Relaxed structures: Ca2Mg3La

Films of Ca2Mg3La were cut with (110) or (101) faces. Each has the bulk's composition, and bare surfaces. Indices refer to the conventional cell of the ordered crystal (P4/mmm). On the cubic axes of the simpler crystal in which Ca and La aren't told apart, (110) is of the type {110} and (101) is of the type {310}. The in-plane lattice was held at the bulk's, and all atoms relaxed.

Ca2Mg3La (P4/mmm), relaxed in PBEsol:
{"group": "P4/mmm", "cell": {"a": 3.848, "c": 12.215}, "sites": [["Ca", "2g", 0, 0, 0.3334], ["La", "1a", 0, 0, 0], ["Mg", "1d", 0.5, 0.5, 0.5], ["Mg", "2h", 0.5, 0.5, 0.1684]]}

Ca2Mg3La (P4/mmm), relaxed in r2SCAN+SOC:
{"group": "P4/mmm", "cell": {"a": 3.887, "c": 12.505}, "sites": [["Ca", "2g", 0, 0, 0.3346], ["La", "1a", 0, 0, 0], ["Mg", "1d", 0.5, 0.5, 0.5], ["Mg", "2h", 0.5, 0.5, 0.1707]]}

The (110) surface of Ca2Mg3La (P4/mmm), 11.0 Å film, relaxed in r2SCAN:
24
Lattice="12.5486 0 0 0 5.4879 0 0 0 21.2866" pbc="T T F"
Ca 4.165 2.744 6.399
Ca 8.384 2.744 6.399
La 0 2.744 6.601
Mg 2.107 0 6.756
Mg 6.274 0 6.759
Mg 10.442 0 6.756
Mg 6.274 2.744 9.041
Mg 2.166 2.744 9.135
Mg 10.382 2.744 9.135
La 0 0 9.368
Ca 4.213 0 9.351
Ca 8.336 0 9.351
La 0 2.744 11.919
Ca 4.213 2.744 11.935
Ca 8.336 2.744 11.935
Mg 2.166 0 12.152
Mg 6.274 0 12.246
Mg 10.382 0 12.152
Mg 2.107 2.744 14.531
Mg 6.274 2.744 14.528
Mg 10.442 2.744 14.531
La 0 0 14.686
Ca 4.165 0 14.887
Ca 8.384 0 14.887

The (110) surface of Ca2Mg3La (P4/mmm), 11.0 Å film, relaxed in PBEsol:
24
Lattice="12.2141 0 0 0 5.443 0 0 0 21.2866" pbc="T T F"
Ca 4.031 2.721 6.473
Ca 8.183 2.721 6.473
Mg 2.021 0 6.724
Mg 10.194 0 6.724
La 0 2.721 6.673
Mg 6.107 0 6.759
Mg 6.107 2.721 9.116
Mg 2.084 2.721 9.215
Mg 10.13 2.721 9.215
La 0 0 9.345
Ca 4.083 0 9.335
Ca 8.131 0 9.335
La 0 2.721 11.942
Ca 4.083 2.721 11.952
Ca 8.131 2.721 11.952
Mg 2.084 0 12.071
Mg 10.13 0 12.071
Mg 6.107 0 12.171
Mg 6.107 2.721 14.528
La 0 0 14.614
Mg 2.021 2.721 14.562
Mg 10.194 2.721 14.562
Ca 4.031 0 14.813
Ca 8.183 0 14.813

The (110) surface of Ca2Mg3La (P4/mmm), 11.0 Å film, relaxed in r2SCAN+SOC:
24
Lattice="12.5044 0 0 0 5.4977 0 0 0 21.2866" pbc="T T F"
Ca 4.15 2.749 6.393
Ca 8.355 2.749 6.393
La 0 2.749 6.591
Mg 2.098 0 6.749
Mg 10.407 0 6.749
Mg 6.252 0 6.752
Mg 6.252 2.749 9.039
Mg 2.159 2.749 9.13
Mg 10.345 2.749 9.13
La 0 0 9.369
Ca 4.197 0 9.351
Ca 8.308 0 9.351
La 0 2.749 11.918
Ca 4.197 2.749 11.936
Ca 8.308 2.749 11.936
Mg 2.159 0 12.157
Mg 6.252 0 12.248
Mg 10.345 0 12.157
Mg 2.098 2.749 14.538
Mg 6.252 2.749 14.534
Mg 10.407 2.749 14.538
La 0 0 14.696
Ca 4.15 0 14.894
Ca 8.355 0 14.894

The (101) surface of Ca2Mg3La (P4/mmm), 11.1 Å film, relaxed in r2SCAN:
18
Lattice="13.1316 0 0 0 3.8805 0 0 0 22.8941" pbc="T T F"
Ca 7.894 0 6.582
Mg 1.647 1.94 6.588
Mg 4.973 1.94 7.53
La 11.903 0 7.853
Mg 9.228 1.94 8.976
Ca 2.564 0 9.104
Ca 6.509 0 10.036
Mg 0.061 1.94 10.364
La 10.551 0 11.447
Mg 3.985 1.94 11.447
Mg 7.91 1.94 12.53
Ca 1.462 0 12.858
Ca 5.407 0 13.79
Mg 11.874 1.94 13.918
La 9.2 0 15.041
Mg 2.998 1.94 15.364
Ca 0.077 0 16.312
Mg 6.324 1.94 16.306

The (101) surface of Ca2Mg3La (P4/mmm), 11.1 Å film, relaxed in PBEsol:
18
Lattice="12.805 0 0 0 3.8488 0 0 0 22.8941" pbc="T T F"
Ca 7.754 0 6.637
Mg 1.585 1.924 6.644
Mg 4.884 1.924 7.547
La 11.598 0 7.926
Mg 9.003 1.924 9.035
Ca 2.512 0 9.121
Ca 6.347 0 10.041
Mg 0.064 1.924 10.388
La 10.289 0 11.447
Mg 3.886 1.924 11.447
Mg 7.709 1.924 12.506
Ca 1.426 0 12.853
Ca 5.261 0 13.773
Mg 11.574 1.924 13.859
La 8.98 0 14.968
Mg 2.889 1.924 15.348
Ca 0.018 0 16.257
Mg 6.187 1.924 16.25

The (101) surface of Ca2Mg3La (P4/mmm), 11.1 Å film, relaxed in r2SCAN+SOC:
18
Lattice="13.0922 0 0 0 3.8875 0 0 0 22.8941" pbc="T T F"
Ca 7.879 0 6.579
Mg 1.648 1.944 6.585
Mg 4.965 1.944 7.528
La 11.871 0 7.847
Mg 9.204 1.944 8.975
Ca 2.56 0 9.101
Ca 6.493 0 10.039
Mg 0.063 1.944 10.362
La 10.52 0 11.447
Mg 3.974 1.944 11.447
Mg 7.884 1.944 12.532
Ca 1.454 0 12.855
Ca 5.387 0 13.793
Mg 11.836 1.944 13.919
La 9.169 0 15.047
Mg 2.982 1.944 15.366
Ca 0.068 0 16.315
Mg 6.299 1.944 16.309
